Relaxed structures: Sr2PdO3

Films of Sr2PdO3 with (100) faces were cut to different thicknesses. Each has the bulk's composition, and bare surfaces. The in-plane lattice was held at the bulk's, and all atoms relaxed.

Sr2PdO3 (Immm), relaxed in PBE (VASP):
{"group": "Immm", "cell": {"a": 3.586, "b": 4.032, "c": 12.887}, "sites": [["O", "2d", 0, 0.5, 0], ["O", "4i", 0, 0, 0.1603], ["Pd", "2a", 0, 0, 0], ["Sr", "4i", 0, 0, 0.353]]}

The (100) surface of Sr2PdO3 (Immm), 3.6 Å film, relaxed in PBE (VASP):
12
Lattice="12.8869 0 0 0 4.0324 0 0 0 14.7928" pbc="T T F"
Sr 2.328 2.016 6.217
Sr 10.559 2.016 6.217
O 0 2.016 6.711
Pd 0 0 7.209
O 2.051 0 7.348
O 10.836 0 7.348
O 4.392 2.016 7.444
O 8.494 2.016 7.444
Pd 6.443 2.016 7.584
O 6.443 0 8.082
Sr 4.116 0 8.576
Sr 8.771 0 8.576

The (100) surface of Sr2PdO3 (Immm), 5.4 Å film, relaxed in PBE (VASP):
18
Lattice="12.8869 0 0 0 4.0324 0 0 0 16.5856" pbc="T T F"
Pd 6.443 2.016 6.466
O 6.443 0 6.593
Sr 2.155 2.016 6.627
O 4.363 2.016 6.64
O 8.524 2.016 6.64
Sr 10.732 2.016 6.627
Pd 0 0 8.293
O 2.094 0 8.293
Sr 4.675 0 8.293
Sr 8.212 0 8.293
O 10.793 0 8.293
O 0 2.016 8.293
O 4.363 2.016 9.945
O 8.524 2.016 9.945
O 6.443 0 9.993
Sr 2.155 2.016 9.958
Sr 10.732 2.016 9.958
Pd 6.443 2.016 10.12

The (100) surface of Sr2PdO3 (Immm), 7.2 Å film, relaxed in PBE (VASP):
24
Lattice="12.8869 0 0 0 4.0324 0 0 0 18.3784" pbc="T T F"
Sr 2.147 2.016 6.546
Sr 10.74 2.016 6.546
Pd 6.443 2.016 6.659
O 6.443 0 6.853
O 4.39 2.016 6.861
O 8.497 2.016 6.861
Pd 0 0 7.81
O 2.077 0 7.895
O 10.81 0 7.895
O 0 2.016 8.083
Sr 4.595 0 8.311
Sr 8.292 0 8.311
Sr 1.849 2.016 10.067
Sr 11.038 2.016 10.067
O 6.443 0 10.296
O 4.366 2.016 10.484
O 8.521 2.016 10.484
Pd 6.443 2.016 10.569
O 2.053 0 11.518
O 10.834 0 11.518
O 0 2.016 11.525
Pd 0 0 11.719
Sr 4.296 0 11.832
Sr 8.59 0 11.832
